Magnetic moments of AuVF4 (Pmmn)

The starting structure is that of LiMnF4 (Pmmn), with Mn replaced by V, and Li replaced by Au.

VASP relaxed the atoms and the lattice in PBE+U, with PBE PAW potentials (F, V_pv, Au), a 520 eV cutoff, Gaussian smearing of 0.05 eV, U = 3.25 eV on V d and 4×3×3 k-points along the computed cell's own vectors. r2SCAN was run once at that geometry, with no U, from the same starting spins. The spins are collinear and spin–orbit coupling is left out, so no moment has an orbital part. An atom's moment is the part within a sphere round it, so the atoms' moments needn't add up to the cell's. In a test, such moments on V to Ni lay typically 0.2 to 0.4 μB from measured ordered moments. In a test, a search of spin orders like the one below ended with antiparallel spins for three in four known antiferromagnets, and with parallel ones for seven in eight ferromagnets.

Computing times, on virtual CPUs of a shared server
Method | k-points | Work | Runs | Total CPU time
PBE+U (VASP) | 4×3×3 | 1 cell of 24 atoms, relaxed | 19 | 5.1 h
r2SCAN (VASP) | 4×3×3 | 1 cell of 24 atoms, fixed geometry | 1 | 89 min
A total includes any relaxation, mostly from another method's geometry, and further runs for band edges, spin states, other properties or references, whose cells and meshes can differ.

A machine-learned potential finds that the relaxed structure, once disturbed, distorts and gains about 23 meV per atom or more. The atoms moved far, or the cell changed much in shape, as it relaxed. So its bonds may not be those of the starting structure. The PBE+U formation energy is against the pure elements, each relaxed by the same method but with no U on V. It includes the fitted corrections of Wang et al. (2021) that the Materials Project uses: −0.462 eV for each F and −1.700 eV for each V. In a test on known compounds, such values lay typically 0.05 eV per atom from measured enthalpies, and over 0.18 in one case of ten. It doesn't show whether the crystal is stable against other compounds.

The crystal is orthorhombic (Pmmn). Its 24-atom cell in extended XYZ format, in Å:
24
Lattice="0 0 6.1323 8.0053 0 0 0 8.9349 0" pbc="T T T"
F 1.95 4.467 5.899
F 6.055 4.467 5.899
F 4.003 1.286 1.767
F 0 3.182 1.299
F 4.003 7.649 1.767
F 0 5.753 1.299
F 2.052 0 3.3
F 5.953 0 3.3
F 1.95 4.467 2.833
F 6.055 4.467 2.833
F 4.003 1.286 4.834
F 0 3.182 4.365
F 4.003 7.649 4.834
F 0 5.753 4.365
F 2.052 0 0.233
F 5.953 0 0.233
V 0 4.467 2.832
V 4.003 0 0.234
V 0 4.467 5.898
V 4.003 0 3.3
Au 0 0 0.237
Au 4.003 4.467 2.829
Au 0 0 3.303
Au 4.003 4.467 5.895

Spin moments in μB, in the same order of atoms:
PBE+U: 0.00 0.00 0.00 0.00 0.00 0.00 0.00 0.00 0.00 0.00 0.00 0.00 0.00 0.00 0.00 0.00 1.89 1.89 −1.89 −1.89 0.00 0.00 0.00 0.00
r2SCAN: 0.00 0.00 0.00 0.00 0.00 0.00 0.00 0.00 0.00 0.00 0.00 0.00 0.00 0.00 0.00 0.00 1.85 1.85 −1.85 −1.85 0.00 0.00 0.00 0.00

Net spin moment of the 24-atom cell: PBE+U gives 0.00 μB, r2SCAN gives 0.00 μB
Formation energy: PBE+U gives −2.340 eV/atom
Volume: PBE+U gives 18.28 Å³ per atom

In PBE+U the state given has antiparallel spins that cancel, and a gap at the computed k-points. Its spins started with sizes of 3 μB on V. The cell was doubled to hold this order. The crystal was first relaxed from a start with parallel spins, and two other patterns of signs were then tried at that geometry. The lower lay 2 meV per atom of V below the first state, so it was relaxed in its turn and is the one given. The first had parallel spins, with a net moment of 8.00 μB for this cell. So small a difference leaves the true order open. The relaxation kept the symmetry of the atoms and their starting spins. Any distortions of under 0.02 Å were then averaged out.